Relaxed structures: BaMgPdAl

In BaMgPdAl, one Al atom in 8 was replaced by Ga, Ge or Pb. All runs used one cell of 32 atoms, in which the atoms and the lattice relaxed.

BaMgPdAl (R3m), relaxed in PBEsol:
{"group": "R3m", "cell": {"a": 4.473, "c": 18.191}, "sites": [["Al", "3a", 0, 0, 0.7974], ["Ba", "3a", 0, 0, 0.0007], ["Mg", "3a", 0, 0, 0.1895], ["Pd", "3a", 0, 0, 0.4748]]}

Ga substituting for Al in BaMgPdAl (R3m), 1 in 8, relaxed in r2SCAN:
{"group": "R3m", "cell": {"a": 9.038, "c": 36.991}, "sites": [["Al", "3a", 0, 0, 0.3999], ["Al", "9b", 0.0003, 0.5001, 0.3999], ["Al", "9b", 0.0017, 0.5009, 0.9002], ["Ba", "3a", 0, 0, 0.0006], ["Ba", "3a", 0, 0, 0.5008], ["Ba", "9b", 0.0016, 0.5008, 0.0001], ["Ba", "9b", 0.0028, 0.5014, 0.5004], ["Ga", "3a", 0, 0, 0.8984], ["Mg", "3a", 0, 0, 0.0932], ["Mg", "3a", 0, 0, 0.5929], ["Mg", "9b", 0.0006, 0.5003, 0.0929], ["Mg", "9b", 0.0066, 0.5033, 0.5926], ["Pd", "3a", 0, 0, 0.2401], ["Pd", "3a", 0, 0, 0.7389], ["Pd", "9b", 0.0002, 0.5001, 0.7379], ["Pd", "9b", 0.0043, 0.5022, 0.2375]]}

Ga substituting for Al in BaMgPdAl (R3m), 1 in 8, relaxed in PBEsol:
{"group": "R3m", "cell": {"a": 8.942, "c": 36.32}, "sites": [["Al", "3a", 0, 0, 0.6014], ["Al", "9b", 0.1669, 0.3339, 0.9346], ["Al", "9b", 0.1677, 0.3354, 0.4343], ["Ba", "3a", 0, 0, 0.4991], ["Ba", "3a", 0, 0, 0.9992], ["Ba", "9b", 0.1677, 0.3353, 0.3334], ["Ba", "9b", 0.1683, 0.3366, 0.8329], ["Ga", "3a", 0, 0, 0.1029], ["Mg", "3a", 0, 0, 0.4053], ["Mg", "3a", 0, 0, 0.9048], ["Mg", "9b", 0.1671, 0.3342, 0.2386], ["Mg", "9b", 0.1703, 0.3407, 0.739], ["Pd", "3a", 0, 0, 0.2616], ["Pd", "3a", 0, 0, 0.7599], ["Pd", "9b", 0.1668, 0.3336, 0.596], ["Pd", "9b", 0.1686, 0.3372, 0.0968]]}

Ge substituting for Al in BaMgPdAl (R3m), 1 in 8, relaxed in r2SCAN:
{"group": "R3m", "cell": {"a": 9.017, "c": 37.039}, "sites": [["Al", "3a", 0, 0, 0.4006], ["Al", "9b", 0.0034, 0.5017, 0.9011], ["Al", "9b", 0.1669, 0.3337, 0.7326], ["Ba", "3a", 0, 0, 0.5013], ["Ba", "3a", 0, 0, 0.9994], ["Ba", "9b", 0.005, 0.5025, 0.0001], ["Ba", "9b", 0.006, 0.503, 0.5002], ["Ge", "3a", 0, 0, 0.8917], ["Mg", "3a", 0, 0, 0.093], ["Mg", "3a", 0, 0, 0.5935], ["Mg", "9b", 0.016, 0.508, 0.5927], ["Mg", "9b", 0.167, 0.3341, 0.4261], ["Pd", "3a", 0, 0, 0.2446], ["Pd", "3a", 0, 0, 0.7372], ["Pd", "9b", 0.0003, 0.5001, 0.7381], ["Pd", "9b", 0.0066, 0.5033, 0.2383]]}

Ge substituting for Al in BaMgPdAl (R3m), 1 in 8, relaxed in PBEsol:
{"group": "R3m", "cell": {"a": 8.919, "c": 36.429}, "sites": [["Al", "3a", 0, 0, 0.601], ["Al", "9b", 0.1668, 0.3337, 0.9351], ["Al", "9b", 0.1686, 0.3371, 0.4334], ["Ba", "3a", 0, 0, 0.4982], ["Ba", "3a", 0, 0, 0.9999], ["Ba", "9b", 0.1692, 0.3385, 0.3334], ["Ba", "9b", 0.1698, 0.3397, 0.8331], ["Ge", "3a", 0, 0, 0.1085], ["Mg", "3a", 0, 0, 0.4048], ["Mg", "3a", 0, 0, 0.9051], ["Mg", "9b", 0.1671, 0.3341, 0.2386], ["Mg", "9b", 0.1746, 0.3491, 0.7389], ["Pd", "3a", 0, 0, 0.2621], ["Pd", "3a", 0, 0, 0.7557], ["Pd", "9b", 0.167, 0.334, 0.5962], ["Pd", "9b", 0.1691, 0.3382, 0.0964]]}

Pb substituting for Al in BaMgPdAl (R3m), 1 in 8, relaxed in r2SCAN:
{"group": "R3m", "cell": {"a": 9.079, "c": 37.052}, "sites": [["Al", "3a", 0, 0, 0.5975], ["Al", "9b", 0.0004, 0.5002, 0.0982], ["Al", "9b", 0.0013, 0.5006, 0.6014], ["Ba", "3a", 0, 0, 0.0037], ["Ba", "3a", 0, 0, 0.4984], ["Ba", "9b", 0.0172, 0.5086, 0.5017], ["Ba", "9b", 0.1688, 0.3375, 0.3329], ["Mg", "3a", 0, 0, 0.404], ["Mg", "3a", 0, 0, 0.9097], ["Mg", "9b", 0.0058, 0.5029, 0.9072], ["Mg", "9b", 0.1698, 0.3396, 0.7405], ["Pb", "3a", 0, 0, 0.1144], ["Pd", "3a", 0, 0, 0.2677], ["Pd", "3a", 0, 0, 0.7599], ["Pd", "9b", 0.0008, 0.5004, 0.2594], ["Pd", "9b", 0.174, 0.348, 0.0906]]}

Pb substituting for Al in BaMgPdAl (R3m), 1 in 8, relaxed in PBEsol:
{"group": "R3m", "cell": {"a": 8.984, "c": 36.391}, "sites": [["Al", "3a", 0, 0, 0.598], ["Al", "9b", 0, 0.5, 0.0992], ["Al", "9b", 0.0015, 0.5008, 0.6026], ["Ba", "3a", 0, 0, 0.0027], ["Ba", "3a", 0, 0, 0.4979], ["Ba", "9b", 0.0211, 0.5105, 0.5016], ["Ba", "9b", 0.1697, 0.3395, 0.3326], ["Mg", "3a", 0, 0, 0.4019], ["Mg", "3a", 0, 0, 0.9081], ["Mg", "9b", 0.0076, 0.5038, 0.9051], ["Mg", "9b", 0.1706, 0.3412, 0.739], ["Pb", "3a", 0, 0, 0.1161], ["Pd", "3a", 0, 0, 0.2687], ["Pd", "3a", 0, 0, 0.7601], ["Pd", "9b", 0.0008, 0.5004, 0.2601], ["Pd", "9b", 0.1737, 0.3474, 0.0923]]}
